Cd2Hg3S2Te3 (Cm)

Cd2Hg3S2Te3 was built from Cd5S2Te3 (Imm2; itself made from CdTe by substitution) by replacing 60% of the Cd by Zn in an ordered pattern, then replacing Zn by Hg.

VASP relaxed the cell in r2SCAN, with PBE PAW potentials (S, Cd, Te, Hg), a 450 eV cutoff, Gaussian smearing of 0.02 eV. That geometry also served for the hybrid HSE06 (VASP). A copy was also relaxed with PBEsol (VASP) and the machine-learned potential PET-OMAD-S+D3(BJ).

Computing times, on virtual CPUs of a shared Intel Xeon server
Method | k-points | One run
r2SCAN (VASP) | 6×5×6 | not given
r2SCAN (GPAW) | 6×5×6 | 8.9 min on 8 CPUs
PBEsol (VASP) | 6×5×6 | not given
SCAN (VASP) | 6×5×6 | not given
MGGAC (VASP) | 6×5×6 | not given
HSE06 (VASP) | 4×3×4 | not given
PET-OMAD-S+D3(BJ) | n/a | under 1 s on 1 CPU
One run is the wall time to compute the 10-atom cell from scratch, at fixed geometry with those k-points, plus any analysis of its bands, orbitals and charges, which differs between methods.

Spin-orbit coupling is left out of the properties listed below, though the crystal holds Hg and Te. The formation energy's elemental references include the S8 molecule.

The crystal is monoclinic (Cm). Its primitive cell in POSCAR format:
Cd2Hg3S2Te3
1.0
-4.4612 0 0
0 -0.0064 -6.2592
2.2306 -11.1863 -3.1409
S Hg Cd Te
2 3 2 3
Direct
0.7938 0.9621 0.5875
0.2055 0.5457 0.411
0.1072 0.8697 0.2143
0.5013 0.4684 0.0025
0.2921 0.7406 0.5842
0.8898 0.0857 0.7795
0.7095 0.3296 0.419
0.6103 0.1416 0.2205
0.3915 0.3585 0.7831
0.9992 0.7481 0.9984

At 0 K, PET-OMAD-S+D3(BJ) finds a vibration that is very soft or unstable.

Method | Band gap (eV) | Formation energy (eV/atom) | Volume per atom (Å³)
r2SCAN | 0.00 | −0.359 | 31.23
HSE06 | 0.23 | n/a | n/a
PBEsol | 0.00 | −0.265 | 30.39
PET-OMAD-S+D3(BJ) | n/a | −0.227 | 29.21

It has no band gap in r2SCAN. MGGAC in the program VASP disagrees on the band gap, giving 0.57 eV.